AuAlSe2 (P42/m)

This crystal was modelled from AgAlSe2 (P42/m) by replacing Ag by Au.

Method
The geometry is from r2SCAN (our DFT code, 500 eV cutoff) under symmetry constraints. Single-point runs followed with G0W0@r2SCAN (VASP).

Computing times, on virtual CPUs of a shared AMD EPYC server
Method | k-points | One run
r2SCAN (our DFT code) | 4×4×4 | 26 s on 1 CPU
r2SCAN (VASP) | 4×4×4 | not given
r2SCAN+D3(BJ) (VASP) | 4×4×4 | not given
HSE06 (VASP) | 2×2×2 | not given
DD-PBE0+SOC (our DFT code) | 2×2×2 | 1.8 min on 2 CPUs
G0W0@r2SCAN (VASP) | 3×3×2 | not given
evGW@r2SCAN (VASP) | 2×2×2 | not given
One run is the wall time to compute the 8-atom cell from scratch, at fixed geometry with those k-points, plus any analysis of its bands, orbitals and charges, which differs between methods. One run of DD-PBE0+SOC (our DFT code) leaves out the run for its permittivity.

The G0W0@r2SCAN k-mesh misses a band edge, which was reached by a step of 0.27 eV along the r2SCAN bands. For the thermal conductivity, force constants were fitted to randomly displaced supercells, with k-meshes of their own, for the phonons' Boltzmann equation with three-phonon, four-phonon and isotope scattering. The crystal is perfect, ordered and at its 0 K volume, and conduction and scattering by electrons are left out. With r2SCAN or PBEsol, half of about 90 measured crystals came within a fifth and nine in ten within a factor of 2, not counting the softest and most anharmonic, for which no value is given. A learned potential lacks long-range dipole forces, and is typically 10 to 25% from DFT.

Structure
The crystal is tetragonal, P42/m (No. 84), with a = 6.099 Å, c = 6.296 Å. Its sites are Al 2e (0, 0, 1/4); Se 4j (0.243, 0.183, 0); Au 2c (0, 1/2, 0).

Properties
Property | r2SCAN | G0W0@r2SCAN
Band gap (eV) | 3.10 | 4.22
Formation energy (eV/atom) | −0.643 | n/a
Volume per atom (Å³) | 29.28 | n/a
Mean lattice thermal conductivity at 300 K (W/(m K)) | 2.60 | n/a

In r2SCAN the gap is indirect; the valence edge is mainly Se p and Au d. With a new fit of force constants to other supercells, with denser k-meshes, and a denser mesh of phonons, r2SCAN gives a mean lattice thermal conductivity at 300 K of 2.89 W/(m K). evGW@r2SCAN tends to overestimate gaps. The self-consistent evGW@r2SCAN in the program VASP gives a band gap of 4.53 eV. LDA in the program VASP disagrees on the volume per atom, giving 25.70 Å³. PBEsol in our DFT code disagrees on the mean lattice thermal conductivity at 300 K, giving 1.57 W/(m K).

Stability
At 0 K, r2SCAN finds no imaginary vibration at the zone centre.